Relaxed structures: NbIrB3

Films of NbIrB3 with (001) faces were cut to different thicknesses. Each has the bulk's composition, and bare surfaces. Indices refer to the conventional cell of the ordered crystal (Cmcm). The in-plane lattice was held at the bulk's, and all atoms relaxed.

NbIrB3 (Cmcm), relaxed in PBEsol (Quantum ESPRESSO):
{"group": "Cmcm", "cell": {"a": 3.289, "b": 18.247, "c": 3.155}, "sites": [["B", "4c", 0, 0.3223, 0.75], ["B", "4c", 0, 0.3762, 0.25], ["B", "4c", 0, 0.4753, 0.25], ["Ir", "4c", 0, 0.203, 0.75], ["Nb", "4c", 0, 0.0732, 0.25]]}

The (001) surface of NbIrB3 (Cmcm), 4.7 Å film, relaxed in r2SCAN (VASP):
15
Lattice="9.3039 -0.0061 0 -0.588 3.2611 0 0 0 16.1571" pbc="T T F"
B 6.805 1.227 6.482
Ir 5.1 2.603 6.545
Nb 1.293 0.233 6.577
B 8.576 1.546 6.559
B 2.916 2.209 6.607
Ir 3.626 0.654 8.079
B 5.776 1.041 8.079
B 0.139 1.709 8.079
B 1.885 2.023 8.079
Nb 7.403 3.018 8.079
B 2.916 2.209 9.55
Nb 1.293 0.233 9.58
B 8.576 1.546 9.598
Ir 5.1 2.603 9.612
B 6.805 1.227 9.675

The (001) surface of NbIrB3 (Cmcm), 4.7 Å film, relaxed in PBEsol (Quantum ESPRESSO):
15
Lattice="9.2706 0.0007 0 -0.5835 3.2364 0 0 0 16.1571" pbc="T T F"
B 6.78 1.222 6.494
Nb 1.291 0.233 6.587
B 8.546 1.541 6.564
B 2.908 2.195 6.613
Ir 5.077 2.586 6.553
Ir 3.617 0.652 8.079
B 5.76 1.038 8.079
B 0.14 1.696 8.079
B 1.879 2.01 8.079
Nb 7.382 3.002 8.079
B 2.908 2.195 9.544
Nb 1.291 0.233 9.57
B 8.546 1.541 9.593
Ir 5.077 2.586 9.604
B 6.78 1.222 9.663

The (001) surface of NbIrB3 (Cmcm), 6.3 Å film, relaxed in r2SCAN (VASP):
20
Lattice="9.3039 -0.0061 0 -0.588 3.2611 0 0 0 17.7357" pbc="T T F"
B 6.912 1.246 6.387
B 8.615 1.553 6.545
Nb 1.335 0.241 6.597
B 2.941 2.214 6.637
Ir 5.17 2.616 6.606
B 5.837 1.052 7.948
Ir 3.665 0.661 7.956
Nb 7.449 3.027 8.049
B 0.169 1.714 8.087
B 1.932 2.032 8.168
B 6.784 1.223 9.568
B 8.547 1.541 9.649
Nb 1.267 0.228 9.687
B 2.879 2.203 9.788
Ir 5.051 2.594 9.78
Ir 3.546 0.639 11.13
B 5.775 1.041 11.099
Nb 7.381 3.014 11.138
B 0.101 1.702 11.191
B 1.804 2.009 11.348

The (001) surface of NbIrB3 (Cmcm), 6.3 Å film, relaxed in PBEsol (Quantum ESPRESSO):
20
Lattice="9.2706 0.0007 0 -0.5835 3.2364 0 0 0 17.7357" pbc="T T F"
B 6.873 1.239 6.405
Nb 1.328 0.239 6.61
B 8.58 1.547 6.552
B 2.938 2.201 6.647
Ir 5.135 2.597 6.613
Ir 3.647 0.658 7.982
B 5.812 1.048 7.96
B 0.167 1.701 8.089
Nb 7.42 3.009 8.053
B 1.926 2.018 8.163
B 6.761 1.219 9.573
B 8.52 1.536 9.647
Nb 1.267 0.228 9.683
B 2.875 2.189 9.776
Ir 5.04 2.58 9.754
Ir 3.552 0.64 11.123
B 5.749 1.037 11.089
Nb 7.359 2.998 11.126
B 0.107 1.69 11.184
B 1.814 1.998 11.331

The (001) surface of NbIrB3 (Cmcm), 7.9 Å film, relaxed in r2SCAN (VASP):
25
Lattice="9.3039 -0.0061 0 -0.588 3.2611 0 0 0 19.3142" pbc="T T F"
B 6.862 1.237 6.426
Nb 1.287 0.232 6.58
B 8.565 1.544 6.561
B 2.912 2.209 6.58
Ir 5.128 2.608 6.65
Ir 3.604 0.65 7.957
B 5.804 1.046 7.996
B 0.144 1.709 8.082
B 1.905 2.027 8.105
Nb 7.429 3.023 8.092
Nb 1.337 0.241 9.657
B 6.735 1.214 9.657
B 8.555 1.542 9.657
B 2.873 2.202 9.657
Ir 5.012 2.587 9.657
B 0.144 1.709 11.232
B 1.905 2.027 11.209
Nb 7.429 3.023 11.222
B 5.804 1.046 11.318
Ir 3.604 0.65 11.357
Nb 1.287 0.232 12.734
B 2.912 2.209 12.735
Ir 5.128 2.608 12.664
B 8.565 1.544 12.753
B 6.862 1.237 12.888

The (001) surface of NbIrB3 (Cmcm), 7.9 Å film, relaxed in PBEsol (Quantum ESPRESSO):
25
Lattice="9.2706 0.0007 0 -0.5835 3.2364 0 0 0 19.3142" pbc="T T F"
B 6.832 1.232 6.446
Nb 1.285 0.232 6.593
B 8.537 1.539 6.571
B 2.906 2.195 6.591
Ir 5.102 2.591 6.674
Ir 3.59 0.647 7.976
B 5.786 1.043 8.012
B 0.146 1.697 8.087
B 1.9 2.013 8.11
Nb 7.407 3.006 8.096
Nb 1.329 0.24 9.657
B 6.718 1.211 9.657
B 8.527 1.537 9.657
B 2.863 2.187 9.657
Ir 4.998 2.572 9.657
B 0.146 1.697 11.228
B 1.9 2.013 11.205
Nb 7.407 3.006 11.218
Ir 3.59 0.647 11.339
B 5.786 1.043 11.302
Ir 5.102 2.591 12.64
Nb 1.285 0.232 12.721
B 8.537 1.539 12.743
B 2.906 2.195 12.723
B 6.832 1.232 12.868

The (001) surface of NbIrB3 (Cmcm), 9.5 Å film, relaxed in r2SCAN (VASP):
30
Lattice="9.3039 -0.0061 0 -0.588 3.2611 0 0 0 20.8928" pbc="T T F"
B 6.919 1.248 6.398
Nb 1.349 0.243 6.592
B 8.623 1.555 6.566
B 2.959 2.217 6.588
Ir 5.175 2.617 6.578
Ir 3.663 0.66 7.945
B 5.843 1.054 7.937
B 0.185 1.717 8.094
B 1.952 2.035 8.135
Nb 7.454 3.027 8.073
B 6.769 1.22 9.591
Nb 1.351 0.244 9.661
B 8.572 1.546 9.657
B 2.919 2.21 9.698
Ir 5.059 2.596 9.651
Ir 3.657 0.659 11.242
B 5.797 1.045 11.195
B 0.144 1.71 11.236
Nb 7.365 3.012 11.231
B 1.947 2.035 11.302
Nb 1.262 0.228 12.82
B 6.764 1.22 12.758
B 8.531 1.538 12.799
Ir 5.053 2.595 12.948
B 2.873 2.201 12.956
Ir 3.541 0.638 14.315
B 5.757 1.038 14.305
B 0.093 1.7 14.327
Nb 7.367 3.012 14.301
B 1.796 2.007 14.495

The (001) surface of NbIrB3 (Cmcm), 9.5 Å film, relaxed in PBEsol (Quantum ESPRESSO):
30
Lattice="9.2706 0.0007 0 -0.5835 3.2364 0 0 0 20.8928" pbc="T T F"
B 6.882 1.241 6.418
Nb 1.343 0.242 6.611
B 8.59 1.549 6.579
B 2.954 2.203 6.604
Ir 5.144 2.598 6.593
Ir 3.648 0.658 7.973
B 5.82 1.049 7.955
B 0.184 1.704 8.102
B 1.945 2.021 8.139
Nb 7.427 3.01 8.08
B 6.746 1.216 9.598
Nb 1.342 0.242 9.668
B 8.541 1.54 9.659
B 2.909 2.195 9.699
Ir 5.042 2.58 9.653
Ir 3.645 0.657 11.239
B 5.778 1.042 11.194
B 0.146 1.697 11.234
Nb 7.345 2.995 11.225
B 1.941 2.021 11.295
Nb 1.26 0.227 12.813
B 6.742 1.216 12.754
B 8.503 1.533 12.79
B 2.868 2.188 12.937
Ir 5.039 2.579 12.92
Ir 3.543 0.639 14.299
B 5.733 1.034 14.289
B 0.097 1.688 14.314
Nb 7.344 2.995 14.282
B 1.805 1.996 14.475
